Crystal record: Hf2TiNbO8 (P2)

This crystal was built from Hf2TiVO8 (P2; itself made from TiO2 by substitution) by replacing V by Nb. The last PBEsol run on this cell left a force of 0.14 eV/Å and a stress of 1.1 GPa, so it isn't at rest in the electronic state that this run found.

Structure relaxed by PBEsol in the program VASP.

Computing times, on virtual CPUs of a shared server
Method | k-points | One run
PBEsol (VASP) | 6×6×6 | 6.2 min on 6 CPUs
One run is the wall time to compute the 12-atom cell from scratch, at fixed geometry with those k-points, plus any analysis of its bands, orbitals and charges, which differs between methods.

PBEsol often misses the gap of magnetic compounds like this one. The spins were started parallel, and another order may lie lower.

Property | PBEsol
Formation energy (eV/atom) | −3.236
Volume per atom (Å³) | 10.45

It has no band gap in PBEsol, and the states at the Fermi level are mainly Nb d and Ti d.

The machine-learned potential SevenNet-l3i5 relaxes the crystal into a higher symmetry, or very nearly so.

data_Hf2TiNbO8
_symmetry_space_group_name_H-M 'P2'
_symmetry_Int_Tables_number 3
_cell_length_a 4.961
_cell_length_b 5.035
_cell_length_c 5.024
_cell_angle_alpha 90
_cell_angle_beta 91.77
_cell_angle_gamma 90
loop_
_atom_site_label
_atom_site_fract_x
_atom_site_fract_y
_atom_site_fract_z
O1 0.2264 0.4519 0.7091
O2 0.211 0.0541 0.3092
O3 0.2608 0.5469 0.2138
O4 0.7278 0.9554 0.1975
Ti1 0.5 0.7319 0
Nb1 0.5 0.2526 0.5
Hf1 0 0.2487 0
Hf2 0 0.7502 0.5